Relaxed structures: MgO

Biaxial strain was applied to MgO in the (110) plane. Positive strain is tensile. The atoms and the rest of the lattice relaxed, so that the only stress is the imposed one.

MgO (Fm-3m), -1% biaxial strain in the (110) plane, relaxed in PBEsol (VASP):
{"group": "Immm", "cell": {"a": 2.947, "b": 2.99, "c": 4.168}, "sites": [["Mg", "2a", 0, 0, 0], ["O", "2c", 0, 0, 0.5]]}

MgO (Fm-3m), -1% biaxial strain in the (110) plane, relaxed in PBE+D3 (ABINIT) (doubtful):
{"group": "Immm", "cell": {"a": 2.948, "b": 2.99, "c": 4.168}, "sites": [["Mg", "2a", 0, 0, 0], ["O", "2c", 0, 0, 0.5]]}

MgO (Fm-3m), -1% biaxial strain in the (110) plane, relaxed in r2SCAN+rVV10 (VASP):
{"group": "Immm", "cell": {"a": 2.93, "b": 2.971, "c": 4.143}, "sites": [["Mg", "2a", 0, 0, 0], ["O", "2c", 0, 0, 0.5]]}

MgO (Fm-3m), -1% biaxial strain in the (110) plane, relaxed in vdW-DF (SIESTA):
{"group": "Immm", "cell": {"a": 3.016, "b": 3.057, "c": 4.265}, "sites": [["Mg", "2a", 0, 0, 0], ["O", "2c", 0, 0, 0.5]]}

MgO (Fm-3m), +1% biaxial strain in the (110) plane, relaxed in PBEsol (VASP):
{"group": "Immm", "cell": {"a": 2.965, "b": 3.007, "c": 4.252}, "sites": [["Mg", "2a", 0, 0, 0], ["O", "2c", 0, 0, 0.5]]}

MgO (Fm-3m), +1% biaxial strain in the (110) plane, relaxed in PBE+D3 (ABINIT) (doubtful):
{"group": "Immm", "cell": {"a": 2.966, "b": 3.007, "c": 4.253}, "sites": [["Mg", "2a", 0, 0, 0], ["O", "2c", 0, 0, 0.5]]}

MgO (Fm-3m), +1% biaxial strain in the (110) plane, relaxed in r2SCAN+rVV10 (VASP):
{"group": "Immm", "cell": {"a": 2.948, "b": 2.989, "c": 4.227}, "sites": [["Mg", "2a", 0, 0, 0], ["O", "2c", 0, 0, 0.5]]}

MgO (Fm-3m), +1% biaxial strain in the (110) plane, relaxed in vdW-DF (SIESTA):
{"group": "Immm", "cell": {"a": 3.036, "b": 3.077, "c": 4.351}, "sites": [["Mg", "2a", 0, 0, 0], ["O", "2c", 0, 0, 0.5]]}

MgO (Fm-3m), +2% biaxial strain in the (110) plane, relaxed in PBEsol (VASP):
{"group": "Immm", "cell": {"a": 2.954, "b": 3.036, "c": 4.294}, "sites": [["Mg", "2a", 0, 0, 0], ["O", "2c", 0, 0, 0.5]]}

MgO (Fm-3m), +2% biaxial strain in the (110) plane, relaxed in PBE+D3 (ABINIT) (doubtful):
{"group": "Immm", "cell": {"a": 2.956, "b": 3.037, "c": 4.295}, "sites": [["Mg", "2a", 0, 0, 0], ["O", "2c", 0, 0, 0.5]]}

MgO (Fm-3m), +2% biaxial strain in the (110) plane, relaxed in r2SCAN+rVV10 (VASP):
{"group": "Immm", "cell": {"a": 2.937, "b": 3.018, "c": 4.269}, "sites": [["Mg", "2a", 0, 0, 0], ["O", "2c", 0, 0, 0.5]]}

MgO (Fm-3m), +2% biaxial strain in the (110) plane, relaxed in vdW-DF (SIESTA):
{"group": "Immm", "cell": {"a": 3.029, "b": 3.107, "c": 4.394}, "sites": [["Mg", "2a", 0, 0, 0], ["O", "2c", 0, 0, 0.5]]}

MgO (Fm-3m), +2% biaxial strain in the (110) plane, other dimensions held, relaxed in PBEsol (VASP):
{"group": "Immm", "cell": {"a": 2.977, "b": 3.036, "c": 4.294}, "sites": [["Mg", "2a", 0, 0, 0], ["O", "2c", 0, 0, 0.5]]}

MgO (Fm-3m), +2% biaxial strain in the (110) plane, other dimensions held, relaxed in PBE+D3 (ABINIT) (doubtful):
{"group": "Immm", "cell": {"a": 2.977, "b": 3.037, "c": 4.295}, "sites": [["Mg", "2a", 0, 0, 0], ["O", "2c", 0, 0, 0.5]]}

MgO (Fm-3m), +2% biaxial strain in the (110) plane, other dimensions held, relaxed in r2SCAN+rVV10 (VASP):
{"group": "Immm", "cell": {"a": 2.959, "b": 3.018, "c": 4.269}, "sites": [["Mg", "2a", 0, 0, 0], ["O", "2c", 0, 0, 0.5]]}

MgO (Fm-3m), +2% biaxial strain in the (110) plane, other dimensions held, relaxed in vdW-DF (SIESTA):
{"group": "Immm", "cell": {"a": 3.046, "b": 3.107, "c": 4.394}, "sites": [["Mg", "2a", 0, 0, 0], ["O", "2c", 0, 0, 0.5]]}
